Relaxed structures from a DFT study of interstitial Pt in Al2O3 (R-3c)

They can include metastable forms and reference structures, such as a clean host or a free molecule. Learned potentials proposed many of the starting structures, and made any amorphous part.

A periodic cell (Al32O48Pt, charge +4), relaxed in r2SCAN:
81
Lattice="-4.7595 -8.2436 0 -9.5189 0 0 -4.7595 -2.7479 -8.6638" pbc="T T T"
Al -9.514 -8.268 -8.438
Al -11.921 -4.115 -8.439
Al -7.121 -4.109 -8.437
Al -14.278 -8.247 -8.214
O -8.739 -6.762 -7.665
O -11.01 -5.543 -7.667
O -8.813 -4.192 -7.661
O -8.592 -9.613 -7.578
O -11.142 -8.338 -7.55
O -6.246 -5.483 -7.55
O -13.546 -4.242 -7.578
O -11.167 -2.67 -7.552
O -6.418 -2.636 -7.577
O -13.324 -9.607 -7.542
O -15.933 -8.392 -7.543
O -13.58 -6.739 -7.543
Al -11.949 -6.878 -6.783
Al -7.113 -6.91 -6.782
Al -9.499 -2.71 -6.781
Al -4.758 -2.75 -6.767
Al -9.528 -5.502 -6.691
Al -16.67 -9.621 -6.257
Al -11.89 -9.63 -6.256
Al -14.274 -5.486 -6.257
O -10.339 -6.906 -5.457
O -10.329 -4.079 -5.452
O -10.269 -9.771 -5.412
O -15.008 -9.746 -5.417
O -12.615 -8.131 -5.417
O -7.867 -8.09 -5.398
O -15.208 -6.864 -5.417
O -12.588 -5.635 -5.398
O -7.874 -5.514 -5.442
O -5.443 -4.012 -5.412
O -8.101 -2.774 -5.395
O -12.842 -2.711 -5.413
Al -9.493 -8.389 -4.59
Al -14.279 -8.246 -4.58
Al -12.035 -4.074 -4.589
Al -7.024 -4.03 -4.589
Pt -9.516 -5.496 -4.33
Al -12.013 -6.964 -4.073
Al -7.001 -6.919 -4.075
Al -4.758 -2.748 -4.084
Al -9.542 -2.605 -4.071
O -6.194 -8.283 -3.251
O -10.936 -8.22 -3.268
O -13.594 -6.982 -3.251
O -6.448 -5.36 -3.264
O -11.169 -2.905 -3.267
O -8.767 -1.222 -3.251
O -8.708 -6.92 -3.215
O -11.158 -5.483 -3.218
O -8.694 -4.086 -3.207
O -3.827 -4.131 -3.246
O -6.421 -2.863 -3.246
O -4.028 -1.25 -3.246
Al -4.763 -5.509 -2.406
Al -7.146 -1.365 -2.407
Al -2.366 -1.373 -2.407
Al -9.517 -5.493 -1.972
Al -9.537 -8.286 -1.881
Al -14.279 -8.244 -1.896
Al -11.927 -4.084 -1.881
Al -7.091 -4.118 -1.88
O -12.619 -8.358 -1.086
O -7.87 -8.325 -1.11
O -5.492 -6.752 -1.085
O -12.791 -5.511 -1.113
O -5.458 -4.256 -1.12
O -7.896 -2.656 -1.114
O -3.104 -2.602 -1.121
O -10.446 -1.381 -1.086
O -5.713 -1.388 -1.121
O -10.225 -6.805 -1.001
O -8.031 -5.454 -0.998
O -10.3 -4.231 -0.999
Al -4.759 -2.748 -0.449
Al -11.917 -6.885 -0.225
Al -7.117 -6.88 -0.224
Al -9.523 -2.726 -0.225

A periodic cell (Al32O48Pt, charge +2), relaxed in r2SCAN:
81
Lattice="-4.7595 -8.2436 0 -9.5189 0 0 -4.7595 -2.7479 -8.6638" pbc="T T T"
Al -14.304 -8.219 -8.418
Al -11.887 -4.102 -8.416
Al -7.184 -4.085 -8.438
Al -9.566 -8.212 -8.252
O -6.289 -5.518 -7.659
O -13.591 -4.161 -7.673
O -13.396 -9.566 -7.569
O -13.576 -6.696 -7.603
O -11.014 -5.473 -7.553
O -8.809 -4.212 -7.569
O -11.187 -2.615 -7.552
O -6.474 -2.564 -7.636
O -8.598 -9.574 -7.548
O -15.931 -8.322 -7.545
O -11.223 -8.309 -7.538
O -8.837 -6.722 -7.537
Al -7.197 -6.859 -6.754
Al -4.819 -2.661 -6.806
Al -11.937 -6.841 -6.716
Al -9.539 -2.712 -6.743
Al -14.376 -5.349 -6.601
Al -11.942 -9.561 -6.259
Al -16.674 -9.6 -6.238
Al -9.545 -5.465 -6.243
O -5.713 -3.819 -5.702
O -15.051 -9.726 -5.382
O -10.278 -9.644 -5.43
O -12.665 -8.063 -5.364
O -7.891 -8.105 -5.409
O -15.192 -6.908 -5.386
O -10.483 -6.822 -5.379
O -7.858 -5.6 -5.403
O -12.634 -5.488 -5.439
O -10.241 -3.986 -5.403
O -12.873 -2.732 -5.415
O -8.125 -2.664 -5.426
Al -7.229 -4.025 -4.669
Al -9.546 -8.202 -4.567
Al -11.842 -4.02 -4.569
Al -14.27 -8.334 -4.494
Pt -4.781 -5.445 -4.306
Al -7.232 -6.932 -4.07
Al -9.53 -2.75 -4.081
Al -4.794 -2.608 -4.14
Al -11.85 -6.922 -3.99
O -8.591 -4.133 -3.272
O -6.407 -2.896 -3.293
O -4.023 -1.218 -3.263
O -10.952 -8.287 -3.224
O -6.205 -8.226 -3.231
O -8.837 -6.967 -3.243
O -6.443 -5.475 -3.173
O -11.218 -5.355 -3.238
O -3.869 -4.01 -3.243
O -11.18 -2.846 -3.235
O -8.796 -1.323 -3.213
O -13.379 -7.167 -2.983
Al -9.532 -5.489 -2.403
Al -7.132 -1.395 -2.391
Al -2.401 -1.354 -2.406
Al -4.71 -5.631 -2.035
Al -9.538 -8.242 -1.903
Al -11.883 -4.099 -1.891
Al -7.138 -4.121 -1.931
Al -14.256 -8.307 -1.843
O -7.891 -8.343 -1.093
O -10.267 -6.747 -1.074
O -8.064 -5.485 -1.091
O -10.239 -4.236 -1.111
O -7.85 -2.65 -1.11
O -3.142 -2.633 -1.098
O -10.477 -1.387 -1.096
O -5.681 -1.393 -1.079
O -12.604 -8.392 -1.012
O -5.483 -6.812 -0.966
O -12.787 -5.45 -0.995
O -5.497 -4.265 -1.04
Al -9.509 -2.749 -0.394
Al -11.891 -6.874 -0.205
Al -7.19 -6.859 -0.23
Al -4.77 -2.739 -0.229

A periodic cell (Al32O48Pt, charge +2, atomic moments summing to 1.9 μB), relaxed in r2SCAN:
81
Lattice="-4.7595 -8.2436 0 -9.5189 0 0 -4.7595 -2.7479 -8.6638" pbc="T T T"
Al -14.29 -8.244 -8.431
Al -11.886 -4.1 -8.431
Al -7.159 -4.09 -8.431
Al -9.524 -8.225 -8.243
O -6.244 -5.512 -7.651
O -13.37 -9.591 -7.566
O -15.933 -8.349 -7.58
O -13.519 -6.738 -7.65
O -10.974 -5.471 -7.58
O -13.575 -4.182 -7.65
O -8.785 -4.214 -7.567
O -11.181 -2.629 -7.567
O -6.429 -2.613 -7.58
O -8.592 -9.604 -7.541
O -11.184 -8.347 -7.54
O -8.801 -6.726 -7.54
Al -11.879 -6.854 -6.754
Al -7.161 -6.875 -6.754
Al -4.779 -2.707 -6.754
Al -9.526 -2.731 -6.745
Al -14.288 -5.475 -6.621
Al -16.668 -9.615 -6.248
Al -11.917 -9.59 -6.247
Al -9.511 -5.473 -6.246
O -15.203 -6.987 -5.517
O -12.517 -5.521 -5.514
O -5.614 -3.932 -5.517
O -15.037 -9.752 -5.408
O -10.259 -9.698 -5.407
O -12.64 -8.079 -5.393
O -7.886 -8.128 -5.406
O -10.431 -6.855 -5.407
O -7.841 -5.606 -5.394
O -10.212 -3.994 -5.407
O -12.856 -2.752 -5.395
O -8.089 -2.692 -5.407
Al -14.28 -8.334 -4.581
Al -9.526 -8.226 -4.567
Al -7.242 -4.058 -4.579
Al -11.818 -4.044 -4.578
Pt -4.766 -5.48 -4.322
Al -11.807 -6.899 -4.071
Al -7.235 -6.912 -4.071
Al -9.524 -2.731 -4.083
Al -4.772 -2.624 -4.071
O -6.194 -8.204 -3.256
O -11.21 -5.351 -3.254
O -6.41 -2.878 -3.256
O -10.961 -8.265 -3.242
O -8.84 -6.962 -3.243
O -8.62 -4.101 -3.242
O -11.164 -2.828 -3.244
O -8.791 -1.259 -3.244
O -4.015 -1.206 -3.243
O -13.433 -7.029 -3.13
O -6.535 -5.436 -3.136
O -3.844 -3.969 -3.137
Al -9.54 -5.484 -2.404
Al -7.133 -1.368 -2.404
Al -2.383 -1.341 -2.404
Al -4.766 -5.481 -2.031
Al -14.273 -8.251 -1.896
Al -9.525 -8.225 -1.905
Al -11.89 -4.081 -1.895
Al -7.172 -4.102 -1.896
O -12.622 -8.344 -1.07
O -7.869 -8.328 -1.083
O -10.267 -6.743 -1.083
O -8.077 -5.485 -1.07
O -10.25 -4.229 -1.11
O -7.867 -2.61 -1.11
O -3.118 -2.607 -1.071
O -10.46 -1.354 -1.11
O -5.68 -1.365 -1.085
O -5.476 -6.774 -1.001
O -12.81 -5.445 -1
O -5.531 -4.219 -1.001
Al -9.526 -2.731 -0.405
Al -11.892 -6.866 -0.219
Al -7.165 -6.856 -0.219
Al -4.762 -2.712 -0.219

A periodic cell (Al32O48Pt), relaxed in r2SCAN:
81
Lattice="-4.7595 -8.2436 0 -9.5189 0 0 -4.7595 -2.7479 -8.6638" pbc="T T T"
Al -14.275 -8.241 -8.431
Al -11.877 -4.126 -8.424
Al -7.114 -4.095 -8.4
Al -9.51 -8.237 -8.325
O -6.214 -5.594 -7.693
O -6.436 -2.528 -7.664
O -13.376 -9.585 -7.581
O -15.924 -8.379 -7.588
O -11.167 -8.316 -7.556
O -13.506 -6.762 -7.619
O -8.791 -6.749 -7.567
O -10.961 -5.486 -7.574
O -13.527 -4.234 -7.626
O -11.186 -2.644 -7.557
O -8.573 -9.603 -7.529
O -8.765 -4.206 -7.547
Al -7.148 -6.906 -6.752
Al -4.768 -2.714 -6.788
Al -11.886 -6.856 -6.722
Al -9.542 -2.708 -6.749
Al -14.262 -5.561 -6.469
Al -11.895 -9.569 -6.284
Al -9.563 -5.498 -6.268
Al -16.684 -9.63 -6.216
O -5.826 -3.907 -6.001
O -15.217 -7.03 -5.525
O -15.052 -9.739 -5.394
O -10.264 -9.72 -5.382
O -7.9 -8.152 -5.394
O -12.632 -8.114 -5.401
O -10.449 -6.872 -5.412
O -7.948 -5.664 -5.439
O -12.584 -5.6 -5.436
O -10.242 -4 -5.402
O -12.882 -2.775 -5.374
O -8.144 -2.625 -5.445
Al -7.387 -4.051 -4.821
Al -14.279 -8.265 -4.572
Al -9.541 -8.226 -4.558
Al -11.888 -4.107 -4.535
Pt -5.425 -4.901 -4.361
Al -11.885 -6.857 -4.079
Al -7.175 -6.909 -4.062
Al -9.548 -2.701 -4.075
Al -4.763 -2.646 -3.948
O -8.558 -4.116 -3.308
O -6.195 -8.253 -3.244
O -10.971 -8.222 -3.23
O -13.505 -6.981 -3.191
O -8.813 -6.969 -3.246
O -11.14 -5.376 -3.248
O -11.126 -2.819 -3.214
O -6.422 -2.757 -3.157
O -8.788 -1.242 -3.236
O -4.008 -1.204 -3.208
O -3.673 -4.018 -3.081
O -6.461 -5.696 -2.81
Al -9.495 -5.482 -2.415
Al -7.146 -1.322 -2.375
Al -2.362 -1.348 -2.375
Al -4.651 -5.538 -2.171
Al -14.263 -8.236 -1.908
Al -9.51 -8.217 -1.904
Al -11.838 -4.085 -1.868
Al -7.102 -4.106 -1.94
O -12.606 -8.345 -1.063
O -7.852 -8.318 -1.094
O -10.242 -6.75 -1.073
O -8.08 -5.463 -1.054
O -10.2 -4.227 -1.115
O -7.853 -2.627 -1.088
O -10.424 -1.351 -1.078
O -12.753 -5.473 -1.005
O -5.452 -4.223 -1.036
O -3.082 -2.591 -1.048
O -5.653 -1.342 -1.039
O -5.378 -6.788 -0.949
Al -7.129 -6.833 -0.266
Al -9.498 -2.737 -0.321
Al -11.868 -6.873 -0.204
Al -4.729 -2.728 -0.227

A periodic cell (Al32O48Pt, charge -2), relaxed in r2SCAN:
81
Lattice="-4.7595 -8.2436 0 -9.5189 0 0 -4.7595 -2.7479 -8.6638" pbc="T T T"
Al -14.286 -8.241 -8.415
Al -9.514 -8.239 -8.352
Al -11.884 -4.129 -8.403
Al -7.012 -4.079 -8.17
O -11.191 -10.566 -7.776
O -6.202 -5.784 -7.774
O -13.422 -9.572 -7.554
O -15.94 -8.414 -7.575
O -11.173 -8.236 -7.58
O -13.509 -6.756 -7.587
O -8.792 -6.758 -7.572
O -10.951 -5.473 -7.566
O -13.542 -4.234 -7.6
O -8.599 -9.625 -7.526
O -8.771 -4.201 -7.528
O -11.188 -2.653 -7.55
Al -7.161 -6.951 -6.729
Al -11.892 -6.834 -6.708
Al -4.854 -2.756 -6.73
Al -9.549 -2.706 -6.724
Al -14.33 -5.529 -6.471
Al -11.918 -9.545 -6.35
O -6.23 -3.976 -6.45
Al -9.571 -5.513 -6.254
Al -16.688 -9.647 -6.217
O -15.241 -7.047 -5.481
O -10.288 -9.764 -5.402
O -15.046 -9.741 -5.381
O -7.904 -8.179 -5.391
O -12.633 -8.125 -5.404
O -10.419 -6.916 -5.412
O -7.97 -5.715 -5.438
O -12.478 -5.631 -5.414
O -10.236 -4.003 -5.39
O -12.822 -2.745 -5.377
O -8.142 -2.616 -5.431
Al -7.301 -4.094 -4.973
Al -14.275 -8.269 -4.554
Al -9.532 -8.267 -4.555
Al -11.895 -4.101 -4.512
Pt -5.28 -4.879 -4.39
Al -11.864 -6.856 -4.088
Al -9.507 -2.717 -4.067
Al -7.163 -6.877 -4.027
Al -4.755 -2.694 -3.93
O -8.837 -6.983 -3.253
O -8.543 -4.113 -3.319
O -6.186 -8.263 -3.219
O -10.972 -8.231 -3.228
O -13.477 -7.014 -3.195
O -11.117 -5.382 -3.244
O -11.068 -2.791 -3.178
O -8.775 -1.246 -3.215
O -4.011 -1.215 -3.208
O -6.38 -2.72 -3.069
O -3.588 -3.951 -3.028
O -6.598 -5.721 -2.75
Al -9.482 -5.475 -2.424
Al -7.138 -1.318 -2.352
Al -2.363 -1.344 -2.309
Al -4.676 -5.507 -2.25
Al -7.099 -4.1 -1.994
Al -14.255 -8.232 -1.906
Al -9.512 -8.211 -1.907
Al -11.823 -4.063 -1.831
O -7.864 -8.276 -1.131
O -10.26 -6.756 -1.069
O -10.186 -4.242 -1.13
O -5.441 -4.206 -1.052
O -7.856 -2.628 -1.061
O -12.605 -8.352 -1.05
O -5.339 -6.752 -1
O -12.752 -5.473 -1.014
O -8.131 -5.425 -1.016
O -3.059 -2.559 -1.007
O -10.407 -1.33 -1.013
O -5.648 -1.32 -1.008
Al -7.113 -6.786 -0.395
Al -9.497 -2.766 -0.308
Al -11.884 -6.876 -0.197
Al -4.704 -2.711 -0.225

A periodic cell (Al32O48Pt, charge -1, atomic moments summing to 0.9 μB), relaxed in r2SCAN:
81
Lattice="-4.7595 -8.2436 0 -9.5189 0 0 -4.7595 -2.7479 -8.6638" pbc="T T T"
Al -14.282 -8.249 -8.428
Al -9.507 -8.24 -8.361
Al -11.879 -4.129 -8.41
Al -7.045 -4.094 -8.245
O -11.182 -10.665 -7.734
O -6.186 -5.694 -7.725
O -13.392 -9.585 -7.574
O -15.933 -8.393 -7.582
O -11.161 -8.289 -7.575
O -13.485 -6.78 -7.615
O -8.783 -6.754 -7.566
O -10.944 -5.48 -7.572
O -13.538 -4.243 -7.606
O -11.181 -2.647 -7.558
O -8.592 -9.62 -7.536
O -8.754 -4.205 -7.521
Al -11.86 -6.86 -6.722
Al -7.147 -6.922 -6.728
Al -9.544 -2.707 -6.728
Al -4.814 -2.746 -6.74
Al -14.246 -5.587 -6.48
Al -11.902 -9.571 -6.308
Al -16.686 -9.63 -6.225
Al -9.551 -5.499 -6.249
O -6.124 -3.92 -6.217
O -15.22 -7.025 -5.483
O -15.056 -9.73 -5.389
O -10.268 -9.744 -5.385
O -7.896 -8.158 -5.391
O -12.625 -8.127 -5.404
O -10.419 -6.898 -5.413
O -7.941 -5.679 -5.409
O -12.503 -5.635 -5.44
O -10.246 -3.999 -5.393
O -12.843 -2.746 -5.388
O -8.158 -2.612 -5.421
Al -7.338 -4.048 -4.816
Al -14.271 -8.268 -4.554
Al -9.53 -8.244 -4.553
Pt -5.275 -4.831 -4.466
Al -11.903 -4.101 -4.53
Al -11.874 -6.864 -4.085
Al -9.544 -2.702 -4.072
Al -7.168 -6.892 -4.04
Al -4.751 -2.65 -3.936
O -8.573 -4.105 -3.308
O -6.196 -8.254 -3.222
O -10.973 -8.234 -3.23
O -13.487 -7.021 -3.195
O -8.831 -6.978 -3.246
O -11.144 -5.377 -3.246
O -11.104 -2.802 -3.19
O -8.79 -1.251 -3.218
O -4.006 -1.202 -3.2
O -6.426 -2.763 -3.145
O -3.642 -3.951 -3.045
O -6.564 -5.655 -2.847
Al -9.497 -5.48 -2.424
Al -7.146 -1.329 -2.369
Al -4.695 -5.528 -2.256
Al -2.364 -1.346 -2.32
Al -7.109 -4.11 -1.954
Al -14.262 -8.234 -1.903
Al -9.513 -8.216 -1.9
Al -11.841 -4.076 -1.845
O -12.609 -8.357 -1.053
O -7.865 -8.302 -1.102
O -10.258 -6.753 -1.071
O -10.198 -4.241 -1.121
O -5.454 -4.213 -1.051
O -7.854 -2.631 -1.075
O -5.386 -6.759 -1.006
O -12.769 -5.48 -1.024
O -8.106 -5.452 -1.044
O -3.063 -2.577 -1.008
O -10.412 -1.341 -1.038
O -5.653 -1.343 -1.032
Al -7.133 -6.814 -0.317
Al -9.499 -2.755 -0.323
Al -11.887 -6.877 -0.206
Al -4.712 -2.723 -0.222

A periodic cell (Al32O48Pt, charge +1, atomic moments summing to 1 μB), relaxed in r2SCAN:
81
Lattice="-4.7595 -8.2436 0 -9.5189 0 0 -4.7595 -2.7479 -8.6638" pbc="T T T"
Al -14.303 -8.239 -8.423
Al -11.894 -4.121 -8.427
Al -7.161 -4.103 -8.415
Al -9.55 -8.223 -8.263
O -6.253 -5.563 -7.68
O -13.393 -9.586 -7.57
O -15.94 -8.347 -7.555
O -13.553 -6.74 -7.607
O -10.99 -5.487 -7.581
O -13.57 -4.22 -7.647
O -8.803 -4.214 -7.565
O -11.19 -2.632 -7.564
O -6.466 -2.567 -7.632
O -8.607 -9.602 -7.548
O -11.204 -8.324 -7.543
O -8.818 -6.736 -7.549
Al -4.811 -2.726 -6.791
Al -7.175 -6.865 -6.742
Al -11.919 -6.844 -6.723
Al -9.541 -2.718 -6.741
Al -14.338 -5.473 -6.515
Al -11.933 -9.579 -6.26
Al -9.542 -5.466 -6.254
Al -16.682 -9.606 -6.239
O -5.771 -3.95 -5.814
O -15.046 -9.71 -5.4
O -10.275 -9.69 -5.407
O -12.657 -8.085 -5.397
O -7.9 -8.115 -5.41
O -15.212 -6.87 -5.413
O -10.47 -6.836 -5.404
O -7.889 -5.608 -5.41
O -12.6 -5.525 -5.433
O -10.246 -3.981 -5.414
O -12.884 -2.736 -5.421
O -8.117 -2.677 -5.426
Al -7.237 -4.05 -4.655
Al -9.556 -8.194 -4.567
Al -11.846 -4.023 -4.555
Al -14.283 -8.273 -4.532
Al -7.233 -6.911 -4.071
Pt -4.878 -5.125 -4.148
Al -9.524 -2.725 -4.09
Al -4.755 -2.571 -4.065
Al -11.884 -6.879 -4.048
O -8.623 -4.102 -3.27
O -6.413 -2.87 -3.285
O -10.975 -8.258 -3.241
O -6.216 -8.225 -3.241
O -8.858 -6.954 -3.248
O -11.216 -5.35 -3.239
O -3.702 -3.801 -3.163
O -11.121 -2.801 -3.23
O -8.79 -1.304 -3.229
O -4.017 -1.166 -3.246
O -13.443 -7.158 -3.1
O -6.622 -5.487 -3.096
Al -9.539 -5.472 -2.411
Al -7.137 -1.381 -2.406
Al -2.389 -1.346 -2.393
Al -4.7 -5.708 -2.051
Al -14.259 -8.329 -1.89
Al -9.536 -8.222 -1.911
Al -11.879 -4.077 -1.885
Al -7.151 -4.137 -1.92
O -7.887 -8.336 -1.089
O -10.274 -6.753 -1.073
O -8.092 -5.487 -1.056
O -10.242 -4.24 -1.102
O -7.855 -2.65 -1.105
O -3.116 -2.606 -1.058
O -10.461 -1.381 -1.083
O -5.678 -1.389 -1.092
O -12.614 -8.384 -1.039
O -5.479 -6.848 -0.974
O -12.785 -5.475 -1.01
O -5.484 -4.284 -1.05
Al -9.517 -2.754 -0.346
Al -11.892 -6.886 -0.205
Al -7.187 -6.865 -0.231
Al -4.762 -2.746 -0.239

A periodic cell (Al32O48Pt, charge +3, atomic moments summing to 1 μB), relaxed in r2SCAN:
81
Lattice="-4.7595 -8.2436 0 -9.5189 0 0 -4.7595 -2.7479 -8.6638" pbc="T T T"
Al -9.52 -8.269 -8.436
Al -11.906 -4.118 -8.434
Al -7.114 -4.111 -8.444
Al -14.268 -8.237 -8.234
O -8.735 -6.764 -7.674
O -8.802 -4.182 -7.664
O -8.595 -9.616 -7.57
O -11.149 -8.343 -7.558
O -10.976 -5.529 -7.644
O -6.202 -5.485 -7.591
O -13.529 -4.238 -7.578
O -11.167 -2.66 -7.557
O -6.414 -2.637 -7.578
O -13.327 -9.607 -7.542
O -15.927 -8.384 -7.546
O -13.546 -6.741 -7.544
Al -11.914 -6.872 -6.755
Al -7.093 -6.884 -6.785
Al -4.752 -2.754 -6.76
Al -9.505 -2.713 -6.771
Al -9.463 -5.498 -6.658
Al -16.666 -9.618 -6.252
Al -11.89 -9.625 -6.254
Al -14.252 -5.491 -6.26
O -7.741 -5.532 -5.564
O -10.36 -6.927 -5.463
O -10.264 -9.765 -5.412
O -15.003 -9.738 -5.417
O -12.606 -8.131 -5.401
O -7.864 -8.099 -5.406
O -15.171 -6.88 -5.425
O -12.581 -5.626 -5.384
O -10.327 -4.035 -5.438
O -5.429 -4.011 -5.423
O -8.092 -2.772 -5.404
O -12.835 -2.713 -5.404
Al -9.494 -8.37 -4.585
Al -14.269 -8.248 -4.577
Al -12.022 -4.077 -4.555
Al -7.031 -4.064 -4.624
Pt -9.519 -5.497 -4.332
Al -7.015 -6.917 -4.108
Al -4.768 -2.747 -4.086
Al -9.543 -2.625 -4.078
Al -12.007 -6.931 -4.039
O -6.203 -8.281 -3.259
O -10.945 -8.222 -3.26
O -6.456 -5.368 -3.279
O -11.173 -2.896 -3.257
O -6.431 -2.864 -3.262
O -8.773 -1.23 -3.251
O -13.608 -6.984 -3.24
O -8.71 -6.959 -3.225
O -8.677 -4.068 -3.2
O -3.866 -4.115 -3.238
O -4.034 -1.257 -3.246
O -11.296 -5.462 -3.099
Al -4.785 -5.503 -2.403
Al -7.147 -1.369 -2.409
Al -2.371 -1.376 -2.411
Al -9.574 -5.497 -2.005
Al -9.532 -8.281 -1.892
Al -14.285 -8.241 -1.903
Al -11.944 -4.11 -1.879
Al -7.123 -4.123 -1.908
O -12.623 -8.358 -1.085
O -7.87 -8.335 -1.106
O -5.508 -6.757 -1.085
O -12.835 -5.51 -1.072
O -5.492 -4.253 -1.119
O -7.888 -2.652 -1.105
O -3.11 -2.611 -1.117
O -10.442 -1.379 -1.093
O -5.71 -1.388 -1.121
O -10.235 -6.812 -0.999
O -8.061 -5.466 -1.019
O -10.302 -4.231 -0.99
Al -4.769 -2.757 -0.429
Al -11.923 -6.884 -0.219
Al -7.131 -6.877 -0.229
Al -9.517 -2.725 -0.227

A periodic cell (Al32O48Pt, charge +1, atomic moments summing to 1 μB), relaxed in r2SCAN:
81
Lattice="-4.7595 -8.2436 0 -9.5189 0 0 -4.7595 -2.7479 -8.6638" pbc="T T T"
Al -11.877 -4.121 -8.46
Al -14.305 -8.285 -8.434
Al -7.143 -4.125 -8.424
Al -9.512 -8.244 -8.318
O -13.463 -6.796 -7.697
O -13.546 -4.19 -7.66
O -13.383 -9.626 -7.574
O -8.59 -9.618 -7.561
O -15.952 -8.376 -7.604
O -11.172 -8.378 -7.581
O -8.771 -6.752 -7.559
O -10.945 -5.498 -7.624
O -6.169 -5.518 -7.617
O -8.775 -4.237 -7.57
O -11.186 -2.652 -7.59
O -6.442 -2.626 -7.606
Al -11.81 -6.898 -6.774
Al -4.789 -2.714 -6.776
Al -7.131 -6.885 -6.742
Al -9.545 -2.753 -6.749
Al -14.059 -5.549 -6.623
Al -16.69 -9.624 -6.25
Al -11.928 -9.611 -6.268
Al -9.511 -5.496 -6.257
O -15.219 -7.102 -5.563
O -12.416 -5.608 -5.566
O -5.703 -3.728 -5.498
O -15.063 -9.774 -5.413
O -10.272 -9.658 -5.433
O -12.644 -8.123 -5.424
O -7.899 -8.144 -5.395
O -10.404 -6.89 -5.433
O -7.863 -5.615 -5.378
O -10.238 -4.017 -5.421
O -12.872 -2.77 -5.426
O -8.136 -2.69 -5.415
Al -14.29 -8.34 -4.589
Al -9.541 -8.236 -4.576
Al -11.888 -4.116 -4.615
Al -7.288 -4.033 -4.595
Pt -5.143 -5.409 -4.518
Al -11.879 -6.887 -4.133
Al -9.583 -2.755 -4.094
Al -4.82 -2.656 -4.109
Al -7.246 -6.915 -4.01
O -11.013 -8.264 -3.264
O -6.231 -8.262 -3.252
O -11.225 -5.384 -3.268
O -8.646 -4.125 -3.256
O -11.216 -2.867 -3.261
O -8.823 -1.279 -3.255
O -13.555 -6.988 -3.248
O -8.876 -6.994 -3.239
O -3.898 -4.059 -3.229
O -6.452 -2.906 -3.239
O -4.059 -1.246 -3.25
O -6.602 -5.598 -2.845
Al -9.57 -5.507 -2.406
Al -7.162 -1.388 -2.425
Al -2.419 -1.379 -2.411
Al -4.809 -5.54 -2.145
Al -14.301 -8.27 -1.924
Al -9.555 -8.247 -1.925
Al -7.185 -4.154 -1.873
Al -11.931 -4.128 -1.943
O -12.64 -8.362 -1.108
O -7.892 -8.361 -1.096
O -10.294 -6.775 -1.094
O -12.834 -5.49 -1.055
O -10.291 -4.253 -1.121
O -7.887 -2.636 -1.115
O -3.123 -2.645 -1.086
O -10.475 -1.384 -1.115
O -5.693 -1.389 -1.101
O -5.45 -6.826 -0.98
O -8.147 -5.511 -1.034
O -5.511 -4.245 -1.014
Al -9.554 -2.766 -0.407
Al -11.914 -6.889 -0.239
Al -7.168 -6.882 -0.248
Al -4.758 -2.743 -0.237

A periodic cell (Al32O48Pt, charge +4), relaxed in HSE06:
81
Lattice="-4.7595 -8.2436 0 -9.5189 0 0 -4.7595 -2.7479 -8.6638" pbc="T T T"
Al -9.515 -8.269 -8.438
Al -11.922 -4.114 -8.439
Al -7.12 -4.108 -8.438
Al -14.278 -8.246 -8.205
O -8.739 -6.76 -7.671
O -11.007 -5.543 -7.673
O -8.815 -4.191 -7.668
O -8.591 -9.614 -7.579
O -13.547 -4.242 -7.578
O -6.418 -2.635 -7.577
O -13.324 -9.608 -7.539
O -15.935 -8.391 -7.54
O -11.143 -8.339 -7.548
O -13.578 -6.737 -7.541
O -6.245 -5.483 -7.549
O -11.168 -2.668 -7.549
Al -11.945 -6.875 -6.781
Al -7.116 -6.908 -6.78
Al -9.498 -2.712 -6.778
Al -4.759 -2.75 -6.767
Al -9.525 -5.501 -6.699
Al -16.671 -9.621 -6.254
Al -11.89 -9.63 -6.254
Al -14.274 -5.485 -6.255
O -10.266 -9.77 -5.411
O -15.009 -9.749 -5.416
O -12.612 -8.129 -5.416
O -7.866 -8.09 -5.397
O -15.212 -6.861 -5.415
O -10.332 -6.891 -5.446
O -12.588 -5.635 -5.397
O -7.895 -5.512 -5.436
O -10.32 -4.095 -5.444
O -5.445 -4.011 -5.411
O -8.101 -2.773 -5.394
O -12.843 -2.714 -5.412
Al -9.493 -8.385 -4.591
Al -14.279 -8.246 -4.583
Al -12.031 -4.077 -4.59
Al -7.029 -4.033 -4.589
Pt -9.516 -5.495 -4.33
Al -12.009 -6.962 -4.073
Al -7.005 -6.917 -4.074
Al -4.758 -2.749 -4.08
Al -9.543 -2.609 -4.071
O -6.194 -8.28 -3.252
O -10.936 -8.222 -3.269
O -13.592 -6.984 -3.251
O -6.448 -5.36 -3.265
O -11.17 -2.905 -3.267
O -8.771 -1.224 -3.252
O -8.717 -6.902 -3.222
O -11.138 -5.484 -3.226
O -8.703 -4.102 -3.218
O -3.824 -4.134 -3.248
O -6.424 -2.865 -3.248
O -4.028 -1.246 -3.247
Al -4.763 -5.509 -2.408
Al -7.146 -1.365 -2.409
Al -2.366 -1.373 -2.409
Al -9.517 -5.494 -1.964
Al -9.538 -8.283 -1.884
Al -14.279 -8.245 -1.896
Al -11.923 -4.086 -1.884
Al -7.094 -4.121 -1.882
O -12.619 -8.36 -1.086
O -7.87 -8.327 -1.113
O -5.49 -6.753 -1.085
O -12.792 -5.511 -1.114
O -5.46 -4.258 -1.123
O -7.895 -2.656 -1.115
O -3.103 -2.604 -1.124
O -10.447 -1.38 -1.085
O -5.714 -1.387 -1.124
O -10.223 -6.805 -0.994
O -8.033 -5.453 -0.991
O -10.3 -4.234 -0.992
Al -4.759 -2.749 -0.458
Al -11.917 -6.886 -0.225
Al -7.116 -6.881 -0.224
Al -9.523 -2.725 -0.225
